Crystal record: MgCoAgIn (P-42m)

This crystal was derived from MgIrAgIn (F-43m) by rearranging the Ag and Ir atoms into a pattern of space group P-42m, then replacing Ir by Co.

How was it computed?
We optimised the atoms and lattice with plane-wave r2SCAN in VASP, keeping the symmetry. For comparison we relaxed it with PBEsol (GPAW) and the machine-learned potential MACE-MPA-0.

Computing times, on virtual CPUs of a shared Intel Xeon server
Method | k-points | One run
r2SCAN (VASP) | 5×5×5 | not given
PBEsol (GPAW) | 5×5×5 | 6 min on 8 CPUs
SCAN+rVV10 (VASP) | 5×5×5 | not given
MACE-MPA-0 | n/a | under 1 s on 1 CPU
PBEsol+DMFT (w2dynamics) | 6×6×6 | not given
One run is the wall time to compute the 16-atom cell from scratch, at fixed geometry with those k-points, plus any analysis of its bands, orbitals and charges, which differs between methods. DMFT's k-points and times are for primitive cells, which can have fewer atoms, and one run covers its bands and all the iterations of its loop.

r2SCAN tends to overstate a metal's moments. The density of states is a broadened average over interpolated bands, and can be 20% or more from the value at the Fermi level itself. The spins were started parallel, and another order may lie lower.

Where are the atoms?
Tetragonal, P-42m (No. 111), with a = 6.475 Å, c = 6.449 Å
Mg 4n (0.252, 0.748, 0.239)
Ag 1a (0, 0, 0), 2f (0, 1/2, 1/2), 1b (1/2, 1/2, 1/2)
Co 1d (1/2, 1/2, 0), 2e (0, 1/2, 0), 1c (0, 0, 1/2)
In 4n (0.253, 0.253, 0.233)

What does the calculation predict?
Formation energy (eV/atom): r2SCAN gives −0.021, PBEsol gives −0.008, MACE-MPA-0 gives 0.016
Spin moment per atom (μB): r2SCAN gives 0.37, PBEsol gives 0.18
Volume per atom (Å³): r2SCAN gives 16.90, PBEsol gives 16.07, MACE-MPA-0 gives 16.90
Bulk modulus (GPa): MACE-MPA-0 gives 84
Density of states within 0.4 eV of E_F (states/eV per atom): r2SCAN gives 0.36, PBEsol gives 0.65

It has no band gap in r2SCAN. Dynamical mean-field theory (PBEsol+DMFT in w2dynamics; U = 7.3 eV and J = 0.88 eV on Co d) describes the paramagnet at 600 K. Such results depend on U and J. The paramagnet is a metal whose quasiparticles are damped, so its mass enhancement is rough. It has a mass enhancement of 2.6 and unscreened d moments of up to 1.1 μB.

What is known of its stability?
At 0 K, MACE-MPA-0 finds no imaginary vibration at the zone centre.